Monoclinic MnFe5 from first principles

The starting structure is that of Fe (Im-3m), with 1/6 of the Fe replaced by Mn in one ordered arrangement.

How was it computed?
We optimised the atoms and lattice with plane-wave PBEsol, keeping the symmetry. For comparison we relaxed it with the machine-learned potential SevenNet-0.

Computing times, on virtual CPUs of a shared Intel Xeon (Granite Rapids) server
Method | k-points | One run
PBEsol | 10×10×9 | 55 s on 16 CPUs
SevenNet-0 | n/a | under 1 s on 1 CPU
One run is the wall time to compute the 6-atom cell from scratch, at fixed geometry with those k-points, plus any analysis of its bands, orbitals and charges, which differs between methods.

The density of states is a broadened average over interpolated bands, and can be 20% or more from the value at the Fermi level itself. The formation energy's elemental references include antiferromagnetic fcc Mn. The spins were started parallel, and another order may lie lower.

Where are the atoms?
data_MnFe5
_symmetry_space_group_name_H-M 'C2/m'
_symmetry_Int_Tables_number 12
_cell_length_a 8.333
_cell_length_b 3.936
_cell_length_c 4.819
_cell_angle_alpha 90
_cell_angle_beta 125.15
_cell_angle_gamma 90
loop_
_atom_site_label
_atom_site_fract_x
_atom_site_fract_y
_atom_site_fract_z
Mn1 0 0 0.5
Fe1 0.3329 0 0.0003
Fe2 0.3338 0 0.5001
Fe3 0 0 0

What does the calculation predict?
Property | PBEsol | SevenNet-0
Formation energy (eV/atom) | 0.042 | 0.027
Spin moment per atom (μB) | 1.89 | n/a
Volume per atom (Å³) | 10.77 | 11.31
Bulk modulus (GPa) | n/a | 77
Density of states at E_F (states/eV per atom) | 1.11 | n/a

It has no band gap in PBEsol, and the states at the Fermi level are mainly Fe d and Mn d. The force field MEAM disagrees on the bulk modulus, giving 162 GPa. r2SCAN in a DFT program has no result, as it didn't converge within the allowed steps.

What is known of its stability?
At 0 K, SevenNet-0 finds no imaginary vibration in a supercell of 48 atoms. In PBEsol it is unstable against its elements.